Relaxed structures: Ga2Al3P2As3

Biaxial strain was applied to Ga2Al3P2As3 in the (100) plane. Positive strain is tensile. Indices refer to the conventional cell of the ordered crystal (Imm2). The atoms and the rest of the lattice relaxed, so that the only stress is the imposed one.

Ga2Al3P2As3 (Imm2), -1% biaxial strain in the (100) plane, relaxed in PBE (VASP):
{"group": "Imm2", "cell": {"a": 4.015, "b": 19.75, "c": 5.586}, "sites": [["Al", "2b", 0, 0.5, 0.9935], ["Al", "4d", 0, 0.0998, 0.0121], ["As", "2a", 0, 0, 0.7488], ["As", "4d", 0, 0.1997, 0.7503], ["Ga", "4d", 0, 0.3037, 0.9944], ["P", "4d", 0, 0.4018, 0.7471]]}

Ga2Al3P2As3 (Imm2), -2% biaxial strain in the (100) plane, relaxed in PBE (VASP):
{"group": "Imm2", "cell": {"a": 4.04, "b": 19.55, "c": 5.53}, "sites": [["Al", "2a", 0, 0, 0.9948], ["Al", "4d", 0, 0.4002, 0.0135], ["As", "2b", 0, 0.5, 0.7474], ["As", "4d", 0, 0.3003, 0.7492], ["Ga", "4d", 0, 0.1963, 0.9956], ["P", "4d", 0, 0.0982, 0.7456]]}

Ga2Al3P2As3 (Imm2), -3% biaxial strain in the (100) plane, relaxed in PBE (VASP):
{"group": "Imm2", "cell": {"a": 4.068, "b": 19.351, "c": 5.473}, "sites": [["Al", "2b", 0, 0.5, 0.9963], ["Al", "4d", 0, 0.0998, 0.0152], ["As", "2a", 0, 0, 0.7459], ["As", "4d", 0, 0.1996, 0.7479], ["Ga", "4d", 0, 0.3038, 0.9969], ["P", "4d", 0, 0.4019, 0.744]]}

Ga2Al3P2As3 (Imm2), -3% biaxial strain in the (100) plane, other dimensions held, relaxed in PBE (VASP):
{"group": "Imm2", "cell": {"a": 3.992, "b": 19.351, "c": 5.473}, "sites": [["Al", "2a", 0, 0, 0.995], ["Al", "4d", 0, 0.4002, 0.0136], ["As", "2b", 0, 0.5, 0.7475], ["As", "4d", 0, 0.3003, 0.7491], ["Ga", "4d", 0, 0.1962, 0.9955], ["P", "4d", 0, 0.0982, 0.7455]]}
